Relaxed structures: TiSnSSe3

In TiSnSSe3, a fraction x of the Ti atoms was replaced by Zr. Every composition used one cell of 12 atoms with 2 of these sites, and the atoms and the lattice relaxed.

TiSnSSe3 (Cm), relaxed in rVV10 (our DFT code):
{"group": "Cm", "cell": {"a": 6.473, "b": 3.735, "c": 12.049, "beta": 90.19}, "sites": [["S", "2a", 0.1681, 0.5, 0.1131], ["Se", "2a", 0.1693, 0.5, 0.6364], ["Se", "2a", 0.334, 0, 0.3594], ["Se", "2a", 0.338, 0, 0.8822], ["Sn", "2a", 0.0016, 0, 0.4978], ["Ti", "2a", 0.489, 0.5, 0.011]]}

TiSnSSe3 (Cm), relaxed in optB88-vdW (CP2K):
{"group": "Cm", "cell": {"a": 6.455, "b": 3.725, "c": 12.136, "beta": 90.14}, "sites": [["S", "2a", 0.1668, 0.5, 0.1123], ["Se", "2a", 0.1701, 0.5, 0.6342], ["Se", "2a", 0.3354, 0, 0.3601], ["Se", "2a", 0.3363, 0, 0.8847], ["Sn", "2a", 0.0027, 0, 0.4971], ["Ti", "2a", 0.4887, 0.5, 0.0116]]}

ZrTiSn2S2Se6 (Cm), relaxed in r2SCAN+D3(BJ) (our DFT code):
{"group": "Cm", "cell": {"a": 25.19, "b": 3.724, "c": 6.442, "beta": 104.76}, "sites": [["S", "2a", 0.4408, 0, 0.7595], ["S", "2a", 0.4433, 0.5, 0.2927], ["Se", "2a", 0.059, 0, 0.7173], ["Se", "2a", 0.0597, 0.5, 0.2365], ["Se", "2a", 0.1851, 0.5, 0.0177], ["Se", "2a", 0.1852, 0, 0.5185], ["Se", "2a", 0.3169, 0.5, 0.4823], ["Se", "2a", 0.3171, 0, 0.9834], ["Sn", "2a", 0.251, 0, 0.2503], ["Sn", "2a", 0.2512, 0.5, 0.7506], ["Ti", "2a", 0.497, 0, 0.4963], ["Zr", "2a", 0.4938, 0.5, 0.995]]}

ZrTiSn2S2Se6 (Cm), relaxed in optB88-vdW (CP2K):
{"group": "Cm", "cell": {"a": 25.245, "b": 3.779, "c": 6.534, "beta": 104.94}, "sites": [["S", "2a", 0.0565, 0, 0.7074], ["S", "2a", 0.059, 0.5, 0.2402], ["Se", "2a", 0.181, 0.5, 0.0141], ["Se", "2a", 0.1813, 0, 0.5158], ["Se", "2a", 0.3162, 0.5, 0.4822], ["Se", "2a", 0.3165, 0, 0.9835], ["Se", "2a", 0.4405, 0, 0.7648], ["Se", "2a", 0.4409, 0.5, 0.2814], ["Sn", "2a", 0.2485, 0, 0.2487], ["Sn", "2a", 0.249, 0.5, 0.7492], ["Ti", "2a", 0.0032, 0.5, 0.5059], ["Zr", "2a", 0.0072, 0, 0.0067]]}

ZrSnSSe3 (Cm), relaxed in rVV10 (our DFT code):
{"group": "Cm", "cell": {"a": 6.642, "b": 3.841, "c": 12.194, "beta": 90.03}, "sites": [["S", "2a", 0.3333, 0, 0.8797], ["Se", "2a", 0.1666, 0.5, 0.1245], ["Se", "2a", 0.1667, 0.5, 0.6356], ["Se", "2a", 0.3332, 0, 0.3673], ["Sn", "2a", 0.5, 0.5, 0.5015], ["Zr", "2a", 0.0002, 0, 0.9913]]}

ZrSnSSe3 (Cm), relaxed in optB88-vdW (CP2K):
{"group": "Cm", "cell": {"a": 6.62, "b": 3.827, "c": 12.279, "beta": 90.02}, "sites": [["S", "2a", 0.3333, 0, 0.8808], ["Se", "2a", 0.1666, 0.5, 0.1216], ["Se", "2a", 0.1667, 0.5, 0.6354], ["Se", "2a", 0.3333, 0, 0.3693], ["Sn", "2a", 0.5, 0.5, 0.5024], ["Zr", "2a", 0.0001, 0, 0.9905]]}
